Relaxed structures: ZrSnSe2S2

One point defect at a time was put into ZrSnSe2S2: Sn vacancy (next to 4 S); Sn vacancy (next to 4 Se); Se-on-Sn antisite (next to 4 Se). The perfect cell has 24 atoms. Its lattice was held, and the atoms relaxed.

ZrSnSe2S2 (P-4), relaxed in r2SCAN (VASP):
{"group": "P-4", "cell": {"a": 5.94, "c": 10.655}, "sites": [["S", "4h", 0.2555, 0.7371, 0.3776], ["Se", "4h", 0.2436, 0.7409, 0.8672], ["Sn", "1a", 0, 0, 0], ["Sn", "1d", 0.5, 0.5, 0.5], ["Zr", "2g", 0, 0.5, 0.2594]]}

ZrSnSe2S2 (P-4), relaxed in PBEsol (VASP):
{"group": "P-4", "cell": {"a": 5.731, "c": 10.674}, "sites": [["S", "4h", 0.2467, 0.2558, 0.624], ["Se", "4h", 0.2442, 0.7237, 0.8664], ["Sn", "1a", 0, 0, 0], ["Sn", "1d", 0.5, 0.5, 0.5], ["Zr", "2g", 0, 0.5, 0.2591]]}

A neutral Sn vacancy (next to 4 S) in ZrSnSe2S2 (P-4), 24-atom cell, relaxed in r2SCAN (VASP):
{"group": "I-4", "cell": {"a": 8.401, "c": 21.31}, "sites": [["S", "8g", 0.0488, 0.2426, 0.8005], ["S", "8g", 0.0602, 0.6088, 0.3157], ["Se", "8g", 0.0787, 0.233, 0.0657], ["Se", "8g", 0.0907, 0.7818, 0.5754], ["Sn", "2a", 0, 0, 0], ["Sn", "2b", 0, 0, 0.5], ["Sn", "2d", 0, 0.5, 0.75], ["Zr", "8g", 0.1529, 0.7148, 0.1398]]}

A neutral Sn vacancy (next to 4 S) in ZrSnSe2S2 (P-4), 24-atom cell, relaxed in PBEsol (VASP):
{"group": "I-4", "cell": {"a": 8.105, "c": 21.349}, "sites": [["S", "8g", 0.032, 0.2337, 0.8023], ["S", "8g", 0.063, 0.613, 0.314], ["Se", "8g", 0.0933, 0.772, 0.575], ["Se", "8g", 0.0971, 0.2365, 0.0661], ["Sn", "2a", 0, 0, 0], ["Sn", "2b", 0, 0, 0.5], ["Sn", "2d", 0, 0.5, 0.75], ["Zr", "8g", 0.1442, 0.7208, 0.1401]]}

A neutral Sn vacancy (next to 4 Se) in ZrSnSe2S2 (P-4), 24-atom cell, relaxed in r2SCAN (VASP):
{"group": "I-4", "cell": {"a": 8.401, "c": 21.31}, "sites": [["S", "8g", 0.0559, 0.7329, 0.8085], ["S", "8g", 0.0915, 0.2941, 0.3201], ["Se", "8g", 0.0348, 0.7304, 0.5559], ["Se", "8g", 0.0693, 0.124, 0.0691], ["Sn", "2b", 0, 0, 0.5], ["Sn", "2c", 0, 0.5, 0.25], ["Sn", "2d", 0, 0.5, 0.75], ["Zr", "8g", 0.1613, 0.2123, 0.8789]]}

A neutral Sn vacancy (next to 4 Se) in ZrSnSe2S2 (P-4), 24-atom cell, relaxed in PBEsol (VASP):
{"group": "I-4", "cell": {"a": 8.105, "c": 21.349}, "sites": [["S", "8g", 0.076, 0.7348, 0.8101], ["S", "8g", 0.096, 0.2871, 0.3202], ["Se", "8g", 0.0212, 0.7201, 0.5562], ["Se", "8g", 0.0746, 0.1276, 0.0667], ["Sn", "2b", 0, 0, 0.5], ["Sn", "2c", 0, 0.5, 0.25], ["Sn", "2d", 0, 0.5, 0.75], ["Zr", "8g", 0.1511, 0.2162, 0.8796]]}

A neutral Se-on-Sn antisite (next to 4 Se) in ZrSnSe2S2 (P-4), 24-atom cell, relaxed in r2SCAN (VASP):
{"group": "I-4", "cell": {"a": 8.401, "c": 21.31}, "sites": [["S", "8g", 0.0032, 0.2588, 0.8111], ["S", "8g", 0.0041, 0.2609, 0.3123], ["Se", "2a", 0, 0, 0], ["Se", "8g", 0.0063, 0.2522, 0.5659], ["Se", "8g", 0.009, 0.2495, 0.0655], ["Sn", "2b", 0, 0, 0.5], ["Sn", "2c", 0, 0.5, 0.25], ["Sn", "2d", 0, 0.5, 0.75], ["Zr", "8g", 0.2484, 0.7515, 0.1291]]}

A neutral Se-on-Sn antisite (next to 4 Se) in ZrSnSe2S2 (P-4), 24-atom cell, relaxed in PBEsol (VASP):
{"group": "I-4", "cell": {"a": 8.105, "c": 21.349}, "sites": [["S", "8g", 0.0041, 0.7491, 0.8119], ["S", "8g", 0.005, 0.7468, 0.3131], ["Se", "2a", 0, 0, 0], ["Se", "8g", 0.0144, 0.2607, 0.5665], ["Se", "8g", 0.0174, 0.2578, 0.0654], ["Sn", "2b", 0, 0, 0.5], ["Sn", "2c", 0, 0.5, 0.25], ["Sn", "2d", 0, 0.5, 0.75], ["Zr", "8g", 0.2478, 0.7508, 0.1289]]}
